Computed properties of CaPb2Te2Se (Immm)

This crystal was modelled from SrPb2Te3 (Immm) by replacing 33.3% of the Te by Se in an ordered pattern, then replacing Sr by Ca.

Method
Structure relaxed by r2SCAN in the program VASP. Also run on that structure: the hybrid HSE06 (VASP). Relaxed separately: PBEsol (VASP).

Computing times, on virtual CPUs of a shared Intel Xeon server
Method | k-points | One run
r2SCAN (VASP) | 6×6×6 | not given
PBEsol (VASP) | 6×6×6 | not given
GLLB-SC (GPAW) | 6×6×6 | 5 min on 2 CPUs
HSE06 (VASP) | 3×3×3 | not given
RS-DDH (VASP) | 3×3×3 | not given
One run is the wall time to compute the 6-atom cell from scratch, at fixed geometry with those k-points, plus any analysis of its bands, orbitals and charges, which differs between methods. One run of RS-DDH (VASP) leaves out the run for its permittivity.

Spin-orbit coupling is left out of the properties listed below, though the crystal holds Pb and Te.

Structure
The crystal is orthorhombic (Immm). Its primitive cell in POSCAR format:
CaPb2Te2Se
1.0
-4.4911 0 0
0 6.4039 0
2.2456 -3.2019 -6.7682
Ca Se Te Pb
1 1 2 2
Direct
0 0 0
0 0.5 0
0.3349 0.8349 0.6697
0.6651 0.1651 0.3303
0.6568 0.6568 0.3136
0.3432 0.3432 0.6864

Ca has 2 Se at 3.20 and 4 Te at 3.17 Å.

Properties
Property | Method and value
Band gap (eV) | r2SCAN gives 1.44, HSE06 gives 1.59, PBEsol gives 1.01
Formation energy (eV/atom) | r2SCAN gives −1.029, PBEsol gives −0.847
Volume per atom (Å³) | r2SCAN gives 32.44, PBEsol gives 31.19
Bulk modulus (GPa) | r2SCAN gives 44, PBEsol gives 46
Harmonic-mean electron mass (m_e) | r2SCAN gives 0.215, PBEsol gives 0.179
Harmonic-mean hole mass (m_e) | r2SCAN gives 0.20, PBEsol gives 0.17

In r2SCAN the gap is indirect; the valence edge is mainly Te p and Pb s; the conduction edge is mainly Pb p. GLLB-SC in the program GPAW disagrees on the band gap, giving 2.01 eV.

Stability
At 0 K, PBEsol finds no imaginary vibration at the zone centre.